Crystal record: Mg3HgSe4 (Pmm2)

This crystal was built from Cd3HgSe4 (Pmm2; itself made from CdSe by substitution) by replacing Cd by Mg.

Method
VASP relaxed the cell in PBEsol, with PBE PAW potentials (Mg, Se, Hg), a 450 eV cutoff, Gaussian smearing of 0.02 eV. That geometry also served for the hybrid HSE06 (VASP). A copy was also relaxed with the machine-learned potential SevenNet-l3i5 and mBEEF (VASP).

Computing times, on virtual CPUs of a shared AMD EPYC server
Method | k-points | One run
PBEsol (VASP) | 6×3×4 | 74 s on 1 CPU
mBEEF (VASP) | 6×3×4 | 3.6 min on 2 CPUs
r2SCAN (VASP) | 6×3×4 | 3.4 min on 2 CPUs
HSE06 (VASP) | 4×2×3 | 2.5 min on 6 CPUs
HSEsol (VASP) | 4×2×3 | 2.3 min on 6 CPUs
SevenNet-l3i5 | n/a | under 1 s on 1 CPU
One run is the wall time to compute the 8-atom cell from scratch, at fixed geometry with those k-points, plus any analysis of its bands, orbitals and charges, which differs between methods. Semilocal runs correct the energies, forces and stresses of HSE06 (VASP) and HSEsol (VASP) for a coarse k-mesh, and a single run's time leaves them out.

Spin-orbit coupling is left out of the properties listed below, though the crystal holds Hg. mBEEF is a meta-GGA that was fitted to molecules, solids and adsorption together. mBEEF typically makes a semiconductor's gap 0.5 eV too narrow. The HSE06 k-mesh is coarse, which can put its gap about 0.1 eV off.

Structure
data_Mg3HgSe4
_symmetry_space_group_name_H-M 'Pmm2'
_symmetry_Int_Tables_number 25
_cell_length_a 4.254
_cell_length_b 8.46
_cell_length_c 5.961
_cell_angle_alpha 90
_cell_angle_beta 90
_cell_angle_gamma 90
loop_
_atom_site_label
_atom_site_fract_x
_atom_site_fract_y
_atom_site_fract_z
Se1 0.5 0.2417 0.2428
Se2 0 0 0.7474
Se3 0 0.5 0.7643
Mg1 0 0.2465 0.0006
Mg2 0.5 0 0.5044
Hg1 0.5 0.5 0.497

Mg has 4 Se at 2.57 Å; Hg has 4 Se at 2.66 Å.

Stability
At 0 K, PBEsol finds no imaginary vibration at the zone centre.

Properties
Property | PBEsol | HSE06 | SevenNet-l3i5 | mBEEF
Band gap (eV) | 1.25 | 2.25 | n/a | 1.90
Formation energy (eV/atom) | −0.953 | n/a | −0.970 | −1.107
Volume per atom (Å³) | 26.81 | n/a | 27.98 | 26.95
Bulk modulus (GPa) | 48 | n/a | 43 | n/a
Harmonic-mean electron mass (m_e) | 0.147 | 0.184 | n/a | 0.226
Shear modulus (GPa) | 15 | n/a | 17 | n/a

In PBEsol the gap is nearly direct; the valence edge is mainly Se p.